Relaxed structures: MgPt8

Films of MgPt8 with (110) faces were cut to different thicknesses. Each has the bulk's composition, and bare surfaces. Indices refer to the conventional cell of the ordered crystal (I4/mmm). On the cubic axes of the simpler crystal in which Mg and Pt aren't told apart, (110) is of the type {100}. The in-plane lattice was held at the bulk's, and all atoms relaxed.

The (110) surface of MgPt8 (I4/mmm), 5.9 Å film, relaxed in r2SCAN:
9
Lattice="6.2216 0.0023 0 -1.2406 3.7257 0 0 0 16.8825" pbc="T T F"
Pt 0 0 6.543
Pt 3.749 1.248 6.561
Pt 1.233 2.48 6.561
Pt 1.825 0.608 8.441
Mg -0.62 1.863 8.441
Pt 3.156 3.12 8.441
Pt 0 0 10.339
Pt 3.749 1.248 10.321
Pt 1.233 2.48 10.321

The (110) surface of MgPt8 (I4/mmm), 5.9 Å film, relaxed in PBEsol:
9
Lattice="6.1874 -0.0002 0 -1.2353 3.7097 0 0 0 16.8825" pbc="T T F"
Pt 0 0 6.55
Pt 3.727 1.241 6.569
Pt 1.225 2.468 6.569
Pt 1.825 0.608 8.441
Mg -0.618 1.855 8.441
Pt 3.127 3.102 8.441
Pt 0 0 10.332
Pt 3.727 1.241 10.313
Pt 1.225 2.468 10.313

The (110) surface of MgPt8 (I4/mmm), 11.7 Å film, relaxed in r2SCAN:
18
Lattice="6.2216 0.0023 0 -1.2406 3.7257 0 0 0 22.7532" pbc="T T F"
Pt 0 0 6.524
Pt 3.758 1.251 6.547
Pt 1.223 2.477 6.547
Pt 1.84 0.613 8.439
Mg -0.62 1.863 8.415
Pt 3.141 3.115 8.439
Pt 0 0 10.353
Pt 3.76 1.252 10.38
Pt 1.222 2.476 10.38
Pt 1.842 0.613 12.373
Pt -0.62 1.863 12.4
Pt 3.139 3.115 12.373
Mg 0 0 14.338
Pt 3.761 1.252 14.314
Pt 1.22 2.476 14.314
Pt 1.843 0.614 16.206
Pt -0.62 1.863 16.229
Pt 3.138 3.114 16.206

The (110) surface of MgPt8 (I4/mmm), 11.7 Å film, relaxed in PBEsol:
18
Lattice="6.1874 -0.0002 0 -1.2353 3.7097 0 0 0 22.7532" pbc="T T F"
Pt 0 0 6.549
Pt 3.735 1.244 6.57
Pt 1.217 2.466 6.57
Mg -0.618 1.855 8.435
Pt 1.838 0.612 8.453
Pt 3.114 3.097 8.453
Pt 0 0 10.366
Pt 3.736 1.244 10.387
Pt 1.216 2.465 10.387
Pt 1.834 0.611 12.366
Pt -0.618 1.855 12.388
Pt 3.118 3.099 12.366
Mg 0 0 14.318
Pt 3.732 1.243 14.301
Pt 1.22 2.467 14.301
Pt 1.834 0.611 16.183
Pt -0.618 1.855 16.204
Pt 3.118 3.099 16.183

The (110) surface of MgPt8 (I4/mmm), 17.6 Å film, relaxed in r2SCAN:
27
Lattice="6.2216 0.0023 0 -1.2406 3.7257 0 0 0 28.6239" pbc="T T F"
Pt 0 0 6.505
Pt 3.757 1.251 6.534
Pt 1.224 2.477 6.534
Pt 1.837 0.612 8.419
Mg -0.62 1.863 8.403
Pt 3.144 3.116 8.419
Pt 0 0 10.342
Pt 3.755 1.25 10.358
Pt 1.226 2.478 10.358
Pt 1.845 0.615 12.357
Pt -0.62 1.863 12.377
Pt 3.136 3.113 12.357
Mg 0 0 14.312
Pt 3.755 1.25 14.312
Pt 1.226 2.478 14.312
Pt -0.62 1.863 16.247
Pt 1.845 0.615 16.267
Pt 3.136 3.113 16.267
Pt 0 0 18.282
Pt 3.755 1.25 18.266
Pt 1.226 2.478 18.266
Pt 1.837 0.612 20.205
Mg -0.62 1.863 20.221
Pt 3.144 3.116 20.205
Pt 0 0 22.118
Pt 3.757 1.251 22.09
Pt 1.224 2.477 22.09

The (110) surface of MgPt8 (I4/mmm), 17.6 Å film, relaxed in PBEsol:
27
Lattice="6.1874 -0.0002 0 -1.2353 3.7097 0 0 0 28.6239" pbc="T T F"
Pt 0 0 6.545
Pt 3.736 1.244 6.574
Pt 1.216 2.466 6.574
Pt 1.836 0.611 8.449
Mg -0.618 1.855 8.438
Pt 3.117 3.098 8.449
Pt 0 0 10.369
Pt 3.731 1.243 10.383
Pt 1.221 2.467 10.383
Pt 1.837 0.612 12.366
Pt -0.618 1.855 12.381
Pt 3.115 3.098 12.366
Mg 0 0 14.312
Pt 3.728 1.241 14.312
Pt 1.224 2.468 14.312
Pt -0.618 1.855 16.243
Pt 1.837 0.612 16.258
Pt 3.115 3.098 16.258
Pt 3.731 1.243 18.241
Pt 1.221 2.467 18.241
Pt 0 0 18.255
Pt 1.836 0.611 20.175
Mg -0.618 1.855 20.185
Pt 3.117 3.098 20.175
Pt 3.736 1.244 22.05
Pt 1.216 2.466 22.05
Pt 0 0 22.078
